Relaxed structures: WMoN2

One point defect at a time was put into WMoN2: N vacancy (next to 1 Mo and 3 W); Mo vacancy. The perfect cell has 36 atoms. Its lattice was held, and the atoms relaxed.

A neutral N vacancy (next to 1 Mo and 3 W) in WMoN2 (P3m1), 36-atom cell, relaxed in PBEsol:
{"group": "R3m", "cell": {"a": 8.711, "c": 18.937}, "sites": [["Mo", "3a", 0, 0, 0.2747], ["Mo", "3a", 0, 0, 0.6173], ["Mo", "3a", 0, 0, 0.9381], ["Mo", "18c", 0.0003, 0.3312, 0.6069], ["N", "3a", 0, 0, 0.0442], ["N", "3a", 0, 0, 0.3811], ["N", "9b", 0.2071, 0.1036, 0.5471], ["N", "9b", 0.2208, 0.1104, 0.2113], ["N", "9b", 0.2213, 0.1106, 0.8766], ["N", "18c", 0.002, 0.331, 0.3786], ["W", "9b", 0.2164, 0.1082, 0.7716], ["W", "9b", 0.2218, 0.4437, 0.1093], ["W", "9b", 0.2219, 0.4439, 0.774]]}
